Relaxed structures: Sc12ZrIn3

In Sc12ZrIn3, one In atom in 6 (site 2 of 2) was replaced by Zn, Ga or Sn. All runs used one cell of 32 atoms, in which the atoms and the lattice relaxed.

Sc12ZrIn3 (P4/mmm), relaxed in r2SCAN:
{"group": "P4/mmm", "cell": {"a": 4.521, "c": 18.379}, "sites": [["In", "1d", 0.5, 0.5, 0.5], ["In", "2h", 0.5, 0.5, 0.2535], ["Sc", "1a", 0, 0, 0], ["Sc", "1b", 0, 0, 0.5], ["Sc", "2g", 0, 0, 0.2543], ["Sc", "4i", 0, 0.5, 0.1254], ["Sc", "4i", 0, 0.5, 0.3768], ["Zr", "1c", 0.5, 0.5, 0]]}

Sc12ZrIn3 (P4/mmm), relaxed in PBEsol:
{"group": "P4/mmm", "cell": {"a": 4.46, "c": 18.05}, "sites": [["In", "1d", 0.5, 0.5, 0.5], ["In", "2h", 0.5, 0.5, 0.2526], ["Sc", "1a", 0, 0, 0], ["Sc", "1b", 0, 0, 0.5], ["Sc", "2g", 0, 0, 0.2534], ["Sc", "4i", 0, 0.5, 0.125], ["Sc", "4i", 0, 0.5, 0.3761], ["Zr", "1c", 0.5, 0.5, 0]]}

Sc12ZrIn3 (P4/mmm), relaxed in HSE06:
{"group": "P4/mmm", "cell": {"a": 4.528, "c": 18.498}, "sites": [["In", "1d", 0.5, 0.5, 0.5], ["In", "2h", 0.5, 0.5, 0.2541], ["Sc", "1a", 0, 0, 0], ["Sc", "1b", 0, 0, 0.5], ["Sc", "2g", 0, 0, 0.2539], ["Sc", "4i", 0, 0.5, 0.1244], ["Sc", "4i", 0, 0.5, 0.3771], ["Zr", "1c", 0.5, 0.5, 0]]}

Zn substituting for In (site 2 of 2) in Sc12ZrIn3 (P4/mmm), 1 in 6, relaxed in r2SCAN:
{"group": "I4mm", "cell": {"a": 6.374, "c": 36.612}, "sites": [["In", "2a", 0, 0, 0.2492], ["In", "2a", 0, 0, 0.3733], ["In", "2a", 0, 0, 0.6266], ["In", "2a", 0, 0, 0.7488], ["In", "2a", 0, 0, 0.8732], ["Sc", "4b", 0, 0.5, 0.0009], ["Sc", "4b", 0, 0.5, 0.1271], ["Sc", "4b", 0, 0.5, 0.2491], ["Sc", "4b", 0, 0.5, 0.3729], ["Sc", "8c", 0.2467, 0.2467, 0.1868], ["Sc", "8c", 0.2477, 0.2477, 0.064], ["Sc", "8c", 0.2498, 0.2498, 0.3112], ["Sc", "8c", 0.2499, 0.2499, 0.4378], ["Zn", "2a", 0, 0, 0.1283], ["Zr", "2a", 0, 0, 0.0009], ["Zr", "2a", 0, 0, 0.5008]]}

Zn substituting for In (site 2 of 2) in Sc12ZrIn3 (P4/mmm), 1 in 6, relaxed in PBEsol:
{"group": "I4mm", "cell": {"a": 6.291, "c": 35.939}, "sites": [["In", "2a", 0, 0, 0.2492], ["In", "2a", 0, 0, 0.3738], ["In", "2a", 0, 0, 0.6262], ["In", "2a", 0, 0, 0.7488], ["In", "2a", 0, 0, 0.8737], ["Sc", "4b", 0, 0.5, 0.0008], ["Sc", "4b", 0, 0.5, 0.1266], ["Sc", "4b", 0, 0.5, 0.2492], ["Sc", "4b", 0, 0.5, 0.3734], ["Sc", "8c", 0.2467, 0.2467, 0.1865], ["Sc", "8c", 0.2476, 0.2476, 0.0637], ["Sc", "8c", 0.2498, 0.2498, 0.3116], ["Sc", "8c", 0.2498, 0.2498, 0.438], ["Zn", "2a", 0, 0, 0.1276], ["Zr", "2a", 0, 0, 0.0009], ["Zr", "2a", 0, 0, 0.5009]]}

Zn substituting for In (site 2 of 2) in Sc12ZrIn3 (P4/mmm), 1 in 6, relaxed in HSE06:
{"group": "I4mm", "cell": {"a": 6.39, "c": 36.862}, "sites": [["In", "2a", 0, 0, 0.2493], ["In", "2a", 0, 0, 0.3729], ["In", "2a", 0, 0, 0.627], ["In", "2a", 0, 0, 0.749], ["In", "2a", 0, 0, 0.8728], ["Sc", "4b", 0, 0.5, 0.0007], ["Sc", "4b", 0, 0.5, 0.1269], ["Sc", "4b", 0, 0.5, 0.2493], ["Sc", "4b", 0, 0.5, 0.373], ["Sc", "8c", 0.2471, 0.2471, 0.1873], ["Sc", "8c", 0.248, 0.248, 0.0632], ["Sc", "8c", 0.2496, 0.2496, 0.4382], ["Sc", "8c", 0.25, 0.25, 0.3111], ["Zn", "2a", 0, 0, 0.1291], ["Zr", "2a", 0, 0, 0.0011], ["Zr", "2a", 0, 0, 0.5001]]}

Ga substituting for In (site 2 of 2) in Sc12ZrIn3 (P4/mmm), 1 in 6, relaxed in r2SCAN:
{"group": "I4mm", "cell": {"a": 6.37, "c": 36.621}, "sites": [["Ga", "2a", 0, 0, 0.1277], ["In", "2a", 0, 0, 0.2493], ["In", "2a", 0, 0, 0.3732], ["In", "2a", 0, 0, 0.6265], ["In", "2a", 0, 0, 0.7489], ["In", "2a", 0, 0, 0.8732], ["Sc", "4b", 0, 0.5, 0.0009], ["Sc", "4b", 0, 0.5, 0.1272], ["Sc", "4b", 0, 0.5, 0.2489], ["Sc", "4b", 0, 0.5, 0.3729], ["Sc", "8c", 0.2465, 0.2465, 0.1868], ["Sc", "8c", 0.2473, 0.2473, 0.0642], ["Sc", "8c", 0.2497, 0.2497, 0.3111], ["Sc", "8c", 0.2498, 0.2498, 0.4378], ["Zr", "2a", 0, 0, 0.0007], ["Zr", "2a", 0, 0, 0.5011]]}

Ga substituting for In (site 2 of 2) in Sc12ZrIn3 (P4/mmm), 1 in 6, relaxed in PBEsol:
{"group": "I4mm", "cell": {"a": 6.287, "c": 35.947}, "sites": [["Ga", "2a", 0, 0, 0.127], ["In", "2a", 0, 0, 0.2494], ["In", "2a", 0, 0, 0.3737], ["In", "2a", 0, 0, 0.6261], ["In", "2a", 0, 0, 0.7488], ["In", "2a", 0, 0, 0.8737], ["Sc", "4b", 0, 0.5, 0.0009], ["Sc", "4b", 0, 0.5, 0.1267], ["Sc", "4b", 0, 0.5, 0.249], ["Sc", "4b", 0, 0.5, 0.3733], ["Sc", "8c", 0.2461, 0.2461, 0.1864], ["Sc", "8c", 0.247, 0.247, 0.064], ["Sc", "8c", 0.2497, 0.2497, 0.3115], ["Sc", "8c", 0.2497, 0.2497, 0.438], ["Zr", "2a", 0, 0, 0.0007], ["Zr", "2a", 0, 0, 0.5011]]}

Ga substituting for In (site 2 of 2) in Sc12ZrIn3 (P4/mmm), 1 in 6, relaxed in HSE06:
{"group": "I4mm", "cell": {"a": 6.381, "c": 36.902}, "sites": [["Ga", "2a", 0, 0, 0.1283], ["In", "2a", 0, 0, 0.2495], ["In", "2a", 0, 0, 0.3729], ["In", "2a", 0, 0, 0.6267], ["In", "2a", 0, 0, 0.7491], ["In", "2a", 0, 0, 0.8729], ["Sc", "4b", 0, 0.5, 0.0008], ["Sc", "4b", 0, 0.5, 0.127], ["Sc", "4b", 0, 0.5, 0.249], ["Sc", "4b", 0, 0.5, 0.3731], ["Sc", "8c", 0.2473, 0.2473, 0.1872], ["Sc", "8c", 0.2479, 0.2479, 0.0633], ["Sc", "8c", 0.2497, 0.2497, 0.4383], ["Sc", "8c", 0.2499, 0.2499, 0.311], ["Zr", "2a", 0, 0, 0.0008], ["Zr", "2a", 0, 0, 0.5007]]}

Sn substituting for In (site 2 of 2) in Sc12ZrIn3 (P4/mmm), 1 in 6, relaxed in r2SCAN:
{"group": "I4mm", "cell": {"a": 6.388, "c": 36.774}, "sites": [["In", "2a", 0, 0, 0.2501], ["In", "2a", 0, 0, 0.3732], ["In", "2a", 0, 0, 0.6267], ["In", "2a", 0, 0, 0.75], ["In", "2a", 0, 0, 0.8732], ["Sc", "4b", 0, 0.5, 0.0001], ["Sc", "4b", 0, 0.5, 0.1273], ["Sc", "4b", 0, 0.5, 0.2498], ["Sc", "4b", 0, 0.5, 0.3728], ["Sc", "8c", 0.2497, 0.2497, 0.1883], ["Sc", "8c", 0.2497, 0.2497, 0.0629], ["Sc", "8c", 0.2499, 0.2499, 0.4373], ["Sc", "8c", 0.25, 0.25, 0.3115], ["Sn", "2a", 0, 0, 0.1266], ["Zr", "2a", 0, 0, 0.5004], ["Zr", "2a", 0, 0, 0.9999]]}

Sn substituting for In (site 2 of 2) in Sc12ZrIn3 (P4/mmm), 1 in 6, relaxed in PBEsol:
{"group": "I4mm", "cell": {"a": 6.304, "c": 36.104}, "sites": [["In", "2a", 0, 0, 0.2501], ["In", "2a", 0, 0, 0.3736], ["In", "2a", 0, 0, 0.6262], ["In", "2a", 0, 0, 0.75], ["In", "2a", 0, 0, 0.8737], ["Sc", "4b", 0, 0.5, 0.0001], ["Sc", "4b", 0, 0.5, 0.1268], ["Sc", "4b", 0, 0.5, 0.2498], ["Sc", "4b", 0, 0.5, 0.3733], ["Sc", "8c", 0.2495, 0.2495, 0.1879], ["Sc", "8c", 0.2496, 0.2496, 0.0627], ["Sc", "8c", 0.2499, 0.2499, 0.4376], ["Sc", "8c", 0.2499, 0.2499, 0.3118], ["Sn", "2a", 0, 0, 0.1261], ["Zr", "2a", 0, 0, 0.5003], ["Zr", "2a", 0, 0, 0.9999]]}

Sn substituting for In (site 2 of 2) in Sc12ZrIn3 (P4/mmm), 1 in 6, relaxed in HSE06:
{"group": "I4mm", "cell": {"a": 6.399, "c": 36.999}, "sites": [["In", "2a", 0, 0, 0.25], ["In", "2a", 0, 0, 0.3729], ["In", "2a", 0, 0, 0.6269], ["In", "2a", 0, 0, 0.7501], ["In", "2a", 0, 0, 0.873], ["Sc", "4b", 0, 0.5, 0.0001], ["Sc", "4b", 0, 0.5, 0.1272], ["Sc", "4b", 0, 0.5, 0.2499], ["Sc", "4b", 0, 0.5, 0.373], ["Sc", "8c", 0.2494, 0.2494, 0.1882], ["Sc", "8c", 0.2497, 0.2497, 0.0624], ["Sc", "8c", 0.2498, 0.2498, 0.9378], ["Sc", "8c", 0.2499, 0.2499, 0.8115], ["Sn", "2a", 0, 0, 0.1268], ["Zr", "2a", 0, 0, 0.5007], ["Zr", "2a", 0, 0, 0.9996]]}
